Relaxed structures: CdZnTe2

Biaxial strain was applied to CdZnTe2 in the (0001) plane. Positive strain is tensile. The atoms and the rest of the lattice relaxed, so that the only stress is the imposed one.

CdZnTe2 (P3m1), -3% biaxial strain in the (0001) plane, relaxed in PBEsol (GPAW):
{"group": "P3m1", "cell": {"a": 4.278, "c": 7.451}, "sites": [["Cd", "1c", "2/3", "1/3", 0.5117], ["Te", "1b", "1/3", "2/3", 0.3526], ["Te", "1c", "2/3", "1/3", 0.8838], ["Zn", "1b", "1/3", "2/3", 0.0019]]}

CdZnTe2 (P3m1), -3% biaxial strain in the (0001) plane, relaxed in LDA (CP2K):
{"group": "P3m1", "cell": {"a": 4.257, "c": 7.428}, "sites": [["Cd", "1c", "2/3", "1/3", 0.5121], ["Te", "1b", "1/3", "2/3", 0.3517], ["Te", "1c", "2/3", "1/3", 0.8846], ["Zn", "1b", "1/3", "2/3", 0.0016]]}

CdZnTe2 (P3m1), -1.5% biaxial strain in the (0001) plane, relaxed in PBEsol (GPAW):
{"group": "P3m1", "cell": {"a": 4.344, "c": 7.375}, "sites": [["Cd", "1c", "2/3", "1/3", 0.5087], ["Te", "1b", "1/3", "2/3", 0.3555], ["Te", "1c", "2/3", "1/3", 0.8858], ["Zn", "1b", "1/3", "2/3", 0]]}

CdZnTe2 (P3m1), -1.5% biaxial strain in the (0001) plane, relaxed in LDA (CP2K):
{"group": "P3m1", "cell": {"a": 4.323, "c": 7.352}, "sites": [["Cd", "1c", "2/3", "1/3", 0.5092], ["Te", "1b", "1/3", "2/3", 0.3545], ["Te", "1c", "2/3", "1/3", 0.8867], ["Zn", "1b", "1/3", "2/3", 0.9996]]}

CdZnTe2 (P3m1), +1.5% biaxial strain in the (0001) plane, relaxed in PBEsol (GPAW):
{"group": "P3m1", "cell": {"a": 4.476, "c": 7.232}, "sites": [["Cd", "1c", "2/3", "1/3", 0.5027], ["Te", "1b", "1/3", "2/3", 0.361], ["Te", "1c", "2/3", "1/3", 0.8895], ["Zn", "1b", "1/3", "2/3", 0.9968]]}

CdZnTe2 (P3m1), +1.5% biaxial strain in the (0001) plane, relaxed in LDA (CP2K):
{"group": "P3m1", "cell": {"a": 4.455, "c": 7.208}, "sites": [["Cd", "1c", "2/3", "1/3", 0.5034], ["Te", "1b", "1/3", "2/3", 0.3599], ["Te", "1c", "2/3", "1/3", 0.8903], ["Zn", "1b", "1/3", "2/3", 0.9964]]}

CdZnTe2 (P3m1), +3% biaxial strain in the (0001) plane, relaxed in PBEsol (GPAW):
{"group": "P3m1", "cell": {"a": 4.542, "c": 7.165}, "sites": [["Cd", "1c", "2/3", "1/3", 0.4998], ["Te", "1b", "1/3", "2/3", 0.3636], ["Te", "1c", "2/3", "1/3", 0.8911], ["Zn", "1b", "1/3", "2/3", 0.9956]]}

CdZnTe2 (P3m1), +3% biaxial strain in the (0001) plane, relaxed in r2SCAN (GPAW):
{"group": "P3m1", "cell": {"a": 4.581, "c": 7.244}, "sites": [["Cd", "1c", "2/3", "1/3", 0.4999], ["Te", "1b", "1/3", "2/3", 0.3625], ["Te", "1c", "2/3", "1/3", 0.8907], ["Zn", "1b", "1/3", "2/3", 0.9969]]}

CdZnTe2 (P3m1), +3% biaxial strain in the (0001) plane, relaxed in LDA (CP2K):
{"group": "P3m1", "cell": {"a": 4.521, "c": 7.14}, "sites": [["Cd", "1c", "2/3", "1/3", 0.5005], ["Te", "1b", "1/3", "2/3", 0.3625], ["Te", "1c", "2/3", "1/3", 0.892], ["Zn", "1b", "1/3", "2/3", 0.9951]]}

CdZnTe2 (P3m1), +3% biaxial strain in the (0001) plane, other dimensions held, relaxed in PBEsol (GPAW):
{"group": "P3m1", "cell": {"a": 4.542, "c": 7.302}, "sites": [["Cd", "1c", "2/3", "1/3", 0.5014], ["Te", "1b", "1/3", "2/3", 0.3619], ["Te", "1c", "2/3", "1/3", 0.8891], ["Zn", "1b", "1/3", "2/3", 0.9976]]}

CdZnTe2 (P3m1), +3% biaxial strain in the (0001) plane, other dimensions held, relaxed in LDA (CP2K):
{"group": "P3m1", "cell": {"a": 4.521, "c": 7.279}, "sites": [["Cd", "1c", "2/3", "1/3", 0.5021], ["Te", "1b", "1/3", "2/3", 0.3608], ["Te", "1c", "2/3", "1/3", 0.89], ["Zn", "1b", "1/3", "2/3", 0.9971]]}
